Relaxed structures: MoSb2

Biaxial strain was applied to MoSb2 in the (001) plane. Positive strain is tensile. The atoms and the rest of the lattice relaxed, so that the only stress is the imposed one.

MoSb2 (Pnnm), -1.6% biaxial strain in the (001) plane, relaxed in PBEsol (GPAW):
{"group": "Pnnm", "cell": {"a": 6.191, "b": 6.757, "c": 3.212}, "sites": [["Mo", "2a", 0, 0, 0], ["Sb", "4g", 0.1907, 0.3601, 0]]}

MoSb2 (Pnnm), -0.8% biaxial strain in the (001) plane, relaxed in PBEsol (GPAW):
{"group": "Pnnm", "cell": {"a": 6.241, "b": 6.812, "c": 3.19}, "sites": [["Mo", "2a", 0, 0, 0], ["Sb", "4g", 0.1904, 0.3597, 0]]}

MoSb2 (Pnnm), +0.8% biaxial strain in the (001) plane, relaxed in PBEsol (GPAW) (doubtful):
{"group": "Pnnm", "cell": {"a": 6.342, "b": 6.922, "c": 3.126}, "sites": [["Mo", "2a", 0, 0, 0], ["Sb", "4g", 0.187, 0.3594, 0]]}

MoSb2 (Pnnm), +1.6% biaxial strain in the (001) plane, relaxed in PBEsol (GPAW):
{"group": "Pnnm", "cell": {"a": 6.392, "b": 6.977, "c": 3.016}, "sites": [["Mo", "2a", 0, 0, 0], ["Sb", "4g", 0.1765, 0.359, 0]]}

MoSb2 (Pnnm), +1.6% biaxial strain in the (001) plane, other dimensions held, relaxed in PBEsol (GPAW) (doubtful):
{"group": "Pnnm", "cell": {"a": 6.392, "b": 6.977, "c": 3.167}, "sites": [["Mo", "2a", 0, 0, 0], ["Sb", "4g", 0.1922, 0.3578, 0]]}
